Cu3Bi (I4/mmm)

This crystal was built from Cu3Sn (P63/mmc) by replacing Sn by Bi, then relaxing it anew from a structure of space group I4/mmm.

r2SCAN: meta-GGA DFT (VASP), gave the structure
PBEsol: plane-wave DFT (VASP), relaxed for itself
PET-OMAD-S: machine-learned potential, relaxed for itself

Computing times, on virtual CPUs of a shared Intel Xeon server
Method | k-points | One run
r2SCAN (VASP) | 13×13×13 | not given
r2SCAN (GPAW) | 13×13×13 | 6 min on 8 CPUs
PBEsol (VASP) | 13×13×13 | not given
PET-OMAD-S | n/a | under 1 s on 1 CPU
One run is the wall time to compute the 4-atom cell from scratch, at fixed geometry with those k-points, plus any analysis of its bands, orbitals and charges, which differs between methods.

A machine-learned potential finds that this structure, once disturbed, distorts and gains at least 113 meV per atom. The Fermi velocity is from interpolated bands, which at times puts it 10 to 20% too low. The density of states is a broadened average over interpolated bands, and can be 20% or more from the value at the Fermi level itself.

The crystal is tetragonal (I4/mmm). Its primitive cell in extended XYZ format, in Å:
4
Lattice="-1.9906 1.9906 3.966 1.9906 -1.9906 3.966 1.9906 1.9906 -3.966" pbc="T T T"
Cu 0 0 0
Cu 0 1.991 1.983
Cu 1.991 0 1.983
Bi 0 0 3.966

At 0 K, PET-OMAD-S finds almost no stiffness against one strain. In r2SCAN another structure, of space group R-3m, lies 114 meV/atom lower.

Property | Method and value
Formation energy (eV/atom) | r2SCAN gives 0.298, PBEsol gives 0.250, PET-OMAD-S gives 0.236
Volume per atom (Å³) | r2SCAN gives 15.72, PBEsol gives 15.39, PET-OMAD-S gives 15.33
Density of states at E_F (states/eV per atom) | r2SCAN gives 0.32, PBEsol gives 0.33
Mean Fermi velocity (10⁵ m/s) | r2SCAN gives 9.0, PBEsol gives 8.9

It has no band gap in r2SCAN.